Relaxed structures: MgPdCuO4

One point defect at a time was put into MgPdCuO4: Cu vacancy; Pd vacancy; Mg-on-Pd antisite. The perfect cell has 28 atoms. Its lattice was held, and the atoms relaxed.

MgPdCuO4 (Imma), spin-polarized, relaxed in r2SCAN:
{"group": "Imma", "cell": {"a": 5.752, "b": 5.963, "c": 9.011}, "sites": [["Cu", "4c", 0.25, 0.25, 0.25], ["Mg", "4e", 0, 0.25, 0.6554], ["O", "8h", 0, 0.0288, 0.2228], ["O", "8i", 0.2308, 0.25, 0.982], ["Pd", "4a", 0, 0, 0]]}

MgPdCuO4 (Imma), spin-polarized, relaxed in PBEsol:
{"group": "Imma", "cell": {"a": 5.73, "b": 5.968, "c": 9.031}, "sites": [["Cu", "4c", 0.25, 0.25, 0.25], ["Mg", "4e", 0, 0.25, 0.6575], ["O", "8h", 0, 0.0308, 0.2212], ["O", "8i", 0.2297, 0.25, 0.9801], ["Pd", "4a", 0, 0, 0]]}

MgPdCuO4 (Imma), spin-polarized, relaxed in r2SCAN+D3(BJ)-ATM:
{"group": "Imma", "cell": {"a": 5.739, "b": 5.951, "c": 8.984}, "sites": [["Cu", "4c", 0.25, 0.25, 0.25], ["Mg", "4e", 0, 0.25, 0.6551], ["O", "8h", 0, 0.0284, 0.2231], ["O", "8i", 0.2313, 0.25, 0.9825], ["Pd", "4a", 0, 0, 0]]}

A neutral Cu vacancy in MgPdCuO4 (Imma), 28-atom cell, spin-polarized, relaxed in r2SCAN:
{"group": "P2/m", "cell": {"a": 5.752, "b": 5.963, "c": 9.011, "beta": 90.0}, "sites": [["Cu", "1a", 0, 0, 0], ["Cu", "1f", 0, 0.5, 0.5], ["Cu", "1h", 0.5, 0.5, 0.5], ["Mg", "2m", 0.2607, 0, 0.5973], ["Mg", "2n", 0.2412, 0.5, 0.9101], ["O", "2m", 0.0213, 0, 0.2827], ["O", "2m", 0.4746, 0, 0.2657], ["O", "2n", 0.0109, 0.5, 0.2471], ["O", "2n", 0.4735, 0.5, 0.2173], ["O", "4o", 0.215, 0.2229, 0.0338], ["O", "4o", 0.2621, 0.2857, 0.4765], ["Pd", "4o", 0.2467, 0.2492, 0.2492]]}

A neutral Cu vacancy in MgPdCuO4 (Imma), 28-atom cell, spin-polarized, relaxed in PBEsol:
{"group": "P2/m", "cell": {"a": 5.73, "b": 5.968, "c": 9.031, "beta": 90.0}, "sites": [["Cu", "1a", 0, 0, 0], ["Cu", "1f", 0, 0.5, 0.5], ["Cu", "1h", 0.5, 0.5, 0.5], ["Mg", "2m", 0.26, 0, 0.5934], ["Mg", "2n", 0.2412, 0.5, 0.9132], ["O", "2m", 0.0223, 0, 0.2849], ["O", "2m", 0.4728, 0, 0.2696], ["O", "2n", 0.0122, 0.5, 0.2433], ["O", "2n", 0.4712, 0.5, 0.2148], ["O", "4o", 0.2158, 0.2211, 0.0353], ["O", "4o", 0.2601, 0.2876, 0.4736], ["Pd", "4o", 0.2458, 0.2495, 0.2495]]}

A neutral Cu vacancy in MgPdCuO4 (Imma), 28-atom cell, spin-polarized, relaxed in r2SCAN+D3(BJ)-ATM:
{"group": "P2/m", "cell": {"a": 5.739, "b": 5.951, "c": 8.984, "beta": 90.0}, "sites": [["Cu", "1a", 0, 0, 0], ["Cu", "1f", 0, 0.5, 0.5], ["Cu", "1h", 0.5, 0.5, 0.5], ["Mg", "2m", 0.2607, 0, 0.5975], ["Mg", "2n", 0.2412, 0.5, 0.9098], ["O", "2m", 0.0212, 0, 0.2824], ["O", "2m", 0.4756, 0, 0.2648], ["O", "2n", 0.0107, 0.5, 0.2474], ["O", "2n", 0.4743, 0.5, 0.2177], ["O", "4o", 0.2158, 0.2228, 0.0332], ["O", "4o", 0.2623, 0.2854, 0.4766], ["Pd", "4o", 0.2471, 0.2491, 0.2491]]}

A neutral Pd vacancy in MgPdCuO4 (Imma), 28-atom cell, spin-polarized, relaxed in r2SCAN:
{"group": "P2/m", "cell": {"a": 5.963, "b": 5.752, "c": 9.011, "beta": 90.0}, "sites": [["Cu", "4o", 0.2518, 0.2466, 0.2414], ["Mg", "2m", 0.2582, 0, 0.6363], ["Mg", "2n", 0.2383, 0.5, 0.8791], ["O", "2m", 0.0092, 0, 0.2265], ["O", "2m", 0.4586, 0, 0.2633], ["O", "2n", 0.0194, 0.5, 0.2736], ["O", "2n", 0.4858, 0.5, 0.2719], ["O", "4o", 0.2271, 0.2482, 0.0271], ["O", "4o", 0.2484, 0.2679, 0.4897], ["Pd", "1a", 0, 0, 0], ["Pd", "1f", 0, 0.5, 0.5], ["Pd", "1h", 0.5, 0.5, 0.5]]}

A neutral Pd vacancy in MgPdCuO4 (Imma), 28-atom cell, spin-polarized, relaxed in PBEsol:
{"group": "P2/m", "cell": {"a": 5.968, "b": 5.73, "c": 9.031, "beta": 90.0}, "sites": [["Cu", "4o", 0.2535, 0.2477, 0.241], ["Mg", "2m", 0.2611, 0, 0.6394], ["Mg", "2n", 0.2352, 0.5, 0.8722], ["O", "2m", 0.004, 0, 0.223], ["O", "2m", 0.4541, 0, 0.2589], ["O", "2n", 0.0301, 0.5, 0.2744], ["O", "2n", 0.4905, 0.5, 0.2755], ["O", "4o", 0.2243, 0.2469, 0.0216], ["O", "4o", 0.2493, 0.2689, 0.4938], ["Pd", "1a", 0, 0, 0], ["Pd", "1f", 0, 0.5, 0.5], ["Pd", "1h", 0.5, 0.5, 0.5]]}

A neutral Pd vacancy in MgPdCuO4 (Imma), 28-atom cell, spin-polarized, relaxed in r2SCAN+D3(BJ)-ATM:
{"group": "P2/m", "cell": {"a": 5.951, "b": 5.739, "c": 8.984, "beta": 90.0}, "sites": [["Cu", "4o", 0.2521, 0.2466, 0.2413], ["Mg", "2m", 0.2575, 0, 0.6362], ["Mg", "2n", 0.2391, 0.5, 0.8789], ["O", "2m", 0.0097, 0, 0.2269], ["O", "2m", 0.4599, 0, 0.2628], ["O", "2n", 0.0188, 0.5, 0.2733], ["O", "2n", 0.486, 0.5, 0.2717], ["O", "4o", 0.2279, 0.2481, 0.0268], ["O", "4o", 0.2484, 0.2673, 0.4892], ["Pd", "1a", 0, 0, 0], ["Pd", "1f", 0, 0.5, 0.5], ["Pd", "1h", 0.5, 0.5, 0.5]]}

A neutral Mg-on-Pd antisite in MgPdCuO4 (Imma), 28-atom cell, spin-polarized, relaxed in r2SCAN:
{"group": "P2/m", "cell": {"a": 5.963, "b": 5.752, "c": 9.011, "beta": 90.0}, "sites": [["Cu", "4o", 0.2553, 0.249, 0.2424], ["Mg", "1d", 0.5, 0, 0], ["Mg", "2m", 0.2568, 0, 0.6447], ["Mg", "2n", 0.2352, 0.5, 0.8658], ["O", "2m", 0.0159, 0, 0.2242], ["O", "2m", 0.4727, 0, 0.2336], ["O", "2n", 0.03, 0.5, 0.275], ["O", "2n", 0.4888, 0.5, 0.2744], ["O", "4o", 0.2427, 0.2384, 0.0067], ["O", "4o", 0.2496, 0.2668, 0.4987], ["Pd", "1a", 0, 0, 0], ["Pd", "1f", 0, 0.5, 0.5], ["Pd", "1h", 0.5, 0.5, 0.5]]}

A neutral Mg-on-Pd antisite in MgPdCuO4 (Imma), 28-atom cell, spin-polarized, relaxed in PBEsol (doubtful):
{"group": "P2/m", "cell": {"a": 5.968, "b": 5.73, "c": 9.031, "beta": 90.0}, "sites": [["Cu", "4o", 0.2566, 0.2505, 0.2438], ["Mg", "1d", 0.5, 0, 0], ["Mg", "2m", 0.2537, 0, 0.6579], ["Mg", "2n", 0.2342, 0.5, 0.8564], ["O", "2m", 0.0348, 0, 0.22], ["O", "2m", 0.4608, 0, 0.2314], ["O", "2n", 0.0456, 0.5, 0.2771], ["O", "2n", 0.4735, 0.5, 0.2779], ["O", "4o", 0.2436, 0.2335, 0.986], ["O", "4o", 0.2494, 0.2713, 0.5205], ["Pd", "1a", 0, 0, 0], ["Pd", "1f", 0, 0.5, 0.5], ["Pd", "1h", 0.5, 0.5, 0.5]]}

A neutral Mg-on-Pd antisite in MgPdCuO4 (Imma), 28-atom cell, spin-polarized, relaxed in r2SCAN+D3(BJ)-ATM:
{"group": "P2/m", "cell": {"a": 5.951, "b": 5.739, "c": 8.984, "beta": 90.0}, "sites": [["Cu", "4o", 0.2554, 0.2491, 0.2424], ["Mg", "1d", 0.5, 0, 0], ["Mg", "2m", 0.2567, 0, 0.6444], ["Mg", "2n", 0.2354, 0.5, 0.8658], ["O", "2m", 0.0156, 0, 0.2245], ["O", "2m", 0.4732, 0, 0.2337], ["O", "2n", 0.0297, 0.5, 0.2748], ["O", "2n", 0.4894, 0.5, 0.2741], ["O", "4o", 0.2429, 0.2387, 0.007], ["O", "4o", 0.2496, 0.2663, 0.4981], ["Pd", "1a", 0, 0, 0], ["Pd", "1f", 0, 0.5, 0.5], ["Pd", "1h", 0.5, 0.5, 0.5]]}
